Relaxed structures: Li2S

One point defect at a time was put into strained Li2S: Li vacancy; S interstitial. The perfect cell has 48 atoms. Its lattice was held, and the atoms relaxed.

Li2S (I4/mmm), under -1% of biaxial strain in the (001) plane, relaxed in PBEsol (GPAW):
{"group": "I4/mmm", "cell": {"a": 3.959, "c": 5.74}, "sites": [["Li", "4d", 0, 0.5, 0.25], ["S", "2a", 0, 0, 0]]}

A neutral Li vacancy in Li2S (I4/mmm), under -1% of biaxial strain in the (001) plane, 48-atom cell, relaxed in PBEsol (GPAW):
{"group": "I-42m", "cell": {"a": 11.197, "c": 11.481}, "sites": [["Li", "2b", 0, 0, 0.5], ["Li", "4c", 0, 0.5, 0], ["Li", "4d", 0, 0.5, 0.25], ["Li", "4e", 0, 0, 0.2378], ["Li", "8f", 0, 0.2346, 0], ["Li", "8g", 0, 0.2503, 0.5], ["Li", "8i", 0.2466, 0.2466, 0.7537], ["Li", "8i", 0.2495, 0.2495, 0.5033], ["Li", "16j", 0.0033, 0.2509, 0.2511], ["S", "8i", 0.1233, 0.1233, 0.6262], ["S", "8i", 0.1305, 0.1305, 0.1313], ["S", "16j", 0.1231, 0.3732, 0.8769]]}

A neutral S interstitial in Li2S (I4/mmm), under -1% of biaxial strain in the (001) plane, 48-atom cell, relaxed in PBEsol (GPAW):
{"group": "Fmmm", "cell": {"a": 11.481, "b": 15.835, "c": 15.835}, "sites": [["Li", "16n", 0.1223, 0, 0.1283], ["Li", "16n", 0.1246, 0, 0.385], ["Li", "16o", 0.1197, 0.1218, 0], ["Li", "16o", 0.1577, 0.1502, 0.5], ["Li", "32p", 0.1228, 0.2488, 0.1285], ["Li", "32p", 0.1239, 0.1238, 0.2532], ["S", "4a", 0, 0, 0], ["S", "8c", 0, 0.25, 0.25], ["S", "8h", 0, 0.0665, 0.5], ["S", "8h", 0, 0.2451, 0], ["S", "8i", 0, 0, 0.2558], ["S", "32p", 0.2432, 0.1259, 0.127]]}
